Relaxed structures: FeBr2

A uniaxial stress strained FeBr2 along [11-20]. Positive strain is tensile. The atoms and the rest of the lattice relaxed, so that the only stress is the imposed one.

FeBr2 (P-3m1), -0.5% uniaxial strain along [11-20], spin-polarized, relaxed in rev-vdW-DF2 (VASP):
{"group": "C2/m", "cell": {"a": 6.372, "b": 3.656, "c": 6.222, "beta": 90.14}, "sites": [["Br", "4i", 0.1664, 0.5, 0.7573], ["Fe", "2a", 0, 0, 0]]}

FeBr2 (P-3m1), +0.5% uniaxial strain along [11-20], spin-polarized, relaxed in rev-vdW-DF2 (VASP):
{"group": "C2/m", "cell": {"a": 6.355, "b": 3.692, "c": 6.208, "beta": 90.13}, "sites": [["Br", "4i", 0.1669, 0.5, 0.2423], ["Fe", "2a", 0, 0, 0]]}

FeBr2 (P-3m1), +1% uniaxial strain along [11-20], other dimensions held, spin-polarized, relaxed in rev-vdW-DF2 (VASP):
{"group": "C2/m", "cell": {"a": 6.363, "b": 3.711, "c": 6.214, "beta": 90.0}, "sites": [["Br", "4i", 0.1663, 0.5, 0.7585], ["Fe", "2a", 0, 0, 0]]}
